Orthorhombic Ti2S2TeSe from first principles

Ti2S2TeSe was modelled from SnSSe (Pmn21) by rearranging the S and Se atoms into a pattern of space group Pmc21, then replacing 50% of the Se by Te in an ordered pattern, then replacing Sn by Ti.

The geometry is from r2SCAN+D3(BJ) (VASP, 500 eV cutoff) under symmetry constraints. Values from rev-vdW-DF2 (VASP) follow a separate relaxation.

Computing times, on virtual CPUs of a shared Intel Xeon server
Method | k-points | One run
r2SCAN+D3(BJ) (VASP) | 8×5×3 | 5 min on 4 CPUs
rev-vdW-DF2 (VASP) | 8×5×3 | 3.8 min on 8 CPUs
SCAN+rVV10 (VASP) | 8×5×3 | 6.4 min on 4 CPUs
HSE06+D3(BJ) (VASP) | 5×3×2 | 11 min on 16 CPUs
One run is the wall time to compute the 12-atom cell from scratch, at fixed geometry with those k-points, plus any analysis of its bands, orbitals and charges, which differs between methods.

The formation energy's elemental references include the S8 molecule. The density of states is a broadened average over interpolated bands, and can be 20% or more from the value at the Fermi level itself.

The crystal is orthorhombic (Pmc21). Its primitive cell in POSCAR format:
Ti2S2TeSe
1.0
3.4654 0 0
0 6.1053 0
0 0 12.5979
S Te Se Ti
4 2 2 4
Direct
0 0.2242 0.5981
0 0.6231 0.8858
0 0.2842 0.0981
0 0.8853 0.3858
0.5 0.7845 0.1369
0.5 0.7238 0.6369
0.5 0.3895 0.3639
0.5 0.1188 0.8639
0 0.9594 0.9859
0.5 0.0632 0.4888
0 0.549 0.4859
0.5 0.4451 0.9888

Formation energy (eV/atom): r2SCAN+D3(BJ) gives −1.317, rev-vdW-DF2 gives −1.203
Volume per atom (Å³): r2SCAN+D3(BJ) gives 22.21, rev-vdW-DF2 gives 21.91
Density of states within 0.4 eV of E_F (states/eV per atom): r2SCAN+D3(BJ) gives 0.33, rev-vdW-DF2 gives 0.41

It has no band gap in r2SCAN+D3(BJ), and the states at the Fermi level are mainly Ti d.